Relaxed structures: ICl

In ICl, every Cl atom was replaced by F or Br. Each began in the structure of ICl, and the atoms and the lattice relaxed within its symmetry.

ICl (Cmcm), relaxed in HSE06+D3 (VASP):
{"group": "Cmcm", "cell": {"a": 7.295, "b": 5.146, "c": 8.261}, "sites": [["Cl", "4c", 0, 0.2883, 0.25], ["I", "4a", 0, 0, 0]]}

ICl (Cmcm), relaxed in PBEsol+D3(BJ) (Quantum ESPRESSO) (doubtful: it relaxed to a cell whose proportions differ from the given one's by over 8%):
{"group": "Cmcm", "cell": {"a": 6.526, "b": 4.567, "c": 8.206}, "sites": [["Cl", "4c", 0, 0.3317, 0.25], ["I", "4a", 0, 0, 0]]}

ICl (Cmcm), relaxed in optB86b-vdW (VASP) (doubtful: it relaxed to a cell whose proportions differ from the given one's by over 8%):
{"group": "Cmcm", "cell": {"a": 6.754, "b": 4.767, "c": 8.314}, "sites": [["Cl", "4c", 0, 0.3237, 0.25], ["I", "4a", 0, 0, 0]]}

ICl (Cmcm), relaxed in optB88-vdW (CP2K) (doubtful: it relaxed to a cell whose proportions differ from the given one's by over 8%):
{"group": "Cmcm", "cell": {"a": 6.927, "b": 4.74, "c": 8.512}, "sites": [["Cl", "4c", 0, 0.3306, 0.25], ["I", "4a", 0, 0, 0]]}

IF (Cmcm), unstable to distortion according to a learned potential, relaxed in HSE06+D3 (VASP):
{"group": "Cmcm", "cell": {"a": 7.658, "b": 4.446, "c": 7.57}, "sites": [["F", "4c", 0, 0.2193, 0.25], ["I", "4a", 0, 0, 0]]}

IF (Cmcm), unstable to distortion according to a learned potential, relaxed in r2SCAN+D3(BJ) (our DFT code):
{"group": "Cmcm", "cell": {"a": 7.351, "b": 4.2, "c": 7.486}, "sites": [["F", "4c", 0, 0.2537, 0.75], ["I", "4a", 0, 0, 0]]}

IF (Cmcm), unstable to distortion according to a learned potential, relaxed in optB88-vdW (CP2K) (doubtful: it relaxed to a cell whose proportions differ from the given one's by over 8%):
{"group": "Cmcm", "cell": {"a": 7.209, "b": 4.105, "c": 7.678}, "sites": [["F", "4c", 0, 0.2747, 0.75], ["I", "4a", 0, 0, 0]]}

IBr (Cmcm), relaxed in HSE06+D3 (VASP):
{"group": "Cmcm", "cell": {"a": 7.461, "b": 5.235, "c": 8.623}, "sites": [["Br", "4c", 0, 0.3078, 0.25], ["I", "4a", 0, 0, 0]]}

IBr (Cmcm), relaxed in rVV10 (our DFT code) (doubtful: it relaxed to a cell whose proportions differ from the given one's by over 8%):
{"group": "Cmcm", "cell": {"a": 6.994, "b": 4.69, "c": 8.92}, "sites": [["Br", "4c", 0, 0.3542, 0.25], ["I", "4a", 0, 0, 0]]}

IBr (Cmcm), relaxed in optB86b-vdW (VASP) (doubtful: it relaxed to a cell whose proportions differ from the given one's by over 8%):
{"group": "Cmcm", "cell": {"a": 6.914, "b": 4.758, "c": 8.771}, "sites": [["Br", "4c", 0, 0.3467, 0.25], ["I", "4a", 0, 0, 0]]}

IBr (Cmcm), relaxed in optB88-vdW (CP2K) (doubtful: it relaxed to a cell whose proportions differ from the given one's by over 8%):
{"group": "Cmcm", "cell": {"a": 7.077, "b": 4.828, "c": 8.933}, "sites": [["Br", "4c", 0, 0.3509, 0.25], ["I", "4a", 0, 0, 0]]}

IBr (Cmcm), held on the lattice of ICl, relaxed in HSE06+D3 (VASP):
{"group": "Cmcm", "cell": {"a": 7.293, "b": 5.146, "c": 8.262}, "sites": [["Br", "4c", 0, 0.3328, 0.25], ["I", "4a", 0, 0, 0]]}

IBr (Cmcm), held on the lattice of ICl, relaxed in rVV10 (our DFT code) (doubtful: it relaxed to a cell whose proportions differ from the given one's by over 8%):
{"group": "Cmcm", "cell": {"a": 6.81, "b": 4.697, "c": 8.444}, "sites": [["Br", "4c", 0, 0.3794, 0.25], ["I", "4a", 0, 0, 0]]}

IBr (Cmcm), held on the lattice of ICl, relaxed in r2SCAN+D3(BJ) (our DFT code):
{"group": "Cmcm", "cell": {"a": 6.843, "b": 4.897, "c": 8.273}, "sites": [["Br", "4c", 0, 0.3567, 0.25], ["I", "4a", 0, 0, 0]]}

IBr (Cmcm), held on the lattice of ICl, relaxed in optB88-vdW (CP2K) (doubtful: it relaxed to a cell whose proportions differ from the given one's by over 8%):
{"group": "Cmcm", "cell": {"a": 6.927, "b": 4.74, "c": 8.511}, "sites": [["Br", "4c", 0, 0.379, 0.25], ["I", "4a", 0, 0, 0]]}
